Relaxed structures: TaVCSi

Hydrostatic pressure was applied to TaVCSi. The atoms and the lattice relaxed at each pressure.

TaVCSi (R3m), at 5 GPa, relaxed in PBE (VASP):
{"group": "R3m", "cell": {"a": 3.01, "c": 19.347}, "sites": [["C", "3a", 0, 0, 0.2562], ["Si", "3a", 0, 0, 0.7453], ["Ta", "3a", 0, 0, 0.5229], ["V", "3a", 0, 0, 0.9756]]}

TaVCSi (R3m), at 10 GPa, relaxed in PBE (VASP):
{"group": "R3m", "cell": {"a": 2.985, "c": 19.232}, "sites": [["C", "3a", 0, 0, 0.2563], ["Si", "3a", 0, 0, 0.7451], ["Ta", "3a", 0, 0, 0.5225], ["V", "3a", 0, 0, 0.9761]]}

TaVCSi (R3m), at 15 GPa, relaxed in PBE (VASP):
{"group": "R3m", "cell": {"a": 2.961, "c": 19.139}, "sites": [["C", "3a", 0, 0, 0.2565], ["Si", "3a", 0, 0, 0.7449], ["Ta", "3a", 0, 0, 0.522], ["V", "3a", 0, 0, 0.9766]]}
